Relaxed structures: NbRu2Al

In NbRu2Al, every Ru atom was replaced by Mn or W. Each began in the structure of NbRu2Al, and the atoms and the lattice relaxed within its symmetry.

NbRu2Al (Fm-3m), relaxed in PBE (VASP):
{"group": "Fm-3m", "cell": {"a": 6.184}, "sites": [["Al", "4a", 0, 0, 0], ["Nb", "4b", 0, 0, 0.5], ["Ru", "8c", 0.25, 0.25, 0.25]]}

NbRu2Al (Fm-3m), relaxed in AM05 (Quantum ESPRESSO):
{"group": "Fm-3m", "cell": {"a": 6.117}, "sites": [["Al", "4a", 0, 0, 0], ["Nb", "4b", 0, 0, 0.5], ["Ru", "8c", 0.25, 0.25, 0.25]]}

NbRu2Al (Fm-3m), relaxed in LAK (VASP):
{"group": "Fm-3m", "cell": {"a": 6.221}, "sites": [["Al", "4a", 0, 0, 0], ["Nb", "4b", 0, 0, 0.5], ["Ru", "8c", 0.25, 0.25, 0.25]]}

NbRu2Al (Fm-3m), relaxed in optB88-vdW (SIESTA):
{"group": "Fm-3m", "cell": {"a": 6.207}, "sites": [["Al", "4a", 0, 0, 0], ["Nb", "4b", 0, 0, 0.5], ["Ru", "8c", 0.25, 0.25, 0.25]]}

NbMn2Al (Fm-3m), spin-polarized, relaxed in PBE (VASP):
{"group": "Fm-3m", "cell": {"a": 5.994}, "sites": [["Al", "4a", 0, 0, 0], ["Mn", "8c", 0.25, 0.25, 0.25], ["Nb", "4b", 0, 0, 0.5]]}

NbMn2Al (Fm-3m), spin-polarized, relaxed in AM05 (Quantum ESPRESSO):
{"group": "Fm-3m", "cell": {"a": 5.921}, "sites": [["Al", "4a", 0, 0, 0], ["Mn", "8c", 0.25, 0.25, 0.25], ["Nb", "4b", 0, 0, 0.5]]}

NbMn2Al (Fm-3m), spin-polarized, relaxed in LAK (VASP) (doubtful):
{"group": "Fm-3m", "cell": {"a": 6.352}, "sites": [["Al", "4a", 0, 0, 0], ["Mn", "8c", 0.25, 0.25, 0.25], ["Nb", "4b", 0, 0, 0.5]]}

NbW2Al (Fm-3m), unstable to distortion according to a learned potential, relaxed in AM05 (Quantum ESPRESSO):
{"group": "Fm-3m", "cell": {"a": 6.314}, "sites": [["Al", "4a", 0, 0, 0], ["Nb", "4b", 0, 0, 0.5], ["W", "8c", 0.25, 0.25, 0.25]]}

NbW2Al (Fm-3m), unstable to distortion according to a learned potential, relaxed in LAK (VASP):
{"group": "Fm-3m", "cell": {"a": 6.423}, "sites": [["Al", "4a", 0, 0, 0], ["Nb", "4b", 0, 0, 0.5], ["W", "8c", 0.25, 0.25, 0.25]]}

NbW2Al (Fm-3m), unstable to distortion according to a learned potential, relaxed in optB88-vdW (SIESTA):
{"group": "Fm-3m", "cell": {"a": 6.399}, "sites": [["Al", "4a", 0, 0, 0], ["Nb", "4b", 0, 0, 0.5], ["W", "8c", 0.25, 0.25, 0.25]]}

NbMn2Al (Fm-3m), held on the lattice of NbRu2Al, spin-polarized, relaxed in PBE (VASP):
{"group": "Fm-3m", "cell": {"a": 6.184}, "sites": [["Al", "4a", 0, 0, 0], ["Mn", "8c", 0.25, 0.25, 0.25], ["Nb", "4b", 0, 0, 0.5]]}

NbMn2Al (Fm-3m), held on the lattice of NbRu2Al, spin-polarized, relaxed in AM05 (Quantum ESPRESSO):
{"group": "Fm-3m", "cell": {"a": 6.117}, "sites": [["Al", "4a", 0, 0, 0], ["Mn", "8c", 0.25, 0.25, 0.25], ["Nb", "4b", 0, 0, 0.5]]}

NbMn2Al (Fm-3m), held on the lattice of NbRu2Al, spin-polarized, relaxed in LAK (VASP) (doubtful):
{"group": "Fm-3m", "cell": {"a": 6.221}, "sites": [["Al", "4a", 0, 0, 0], ["Mn", "8c", 0.25, 0.25, 0.25], ["Nb", "4b", 0, 0, 0.5]]}
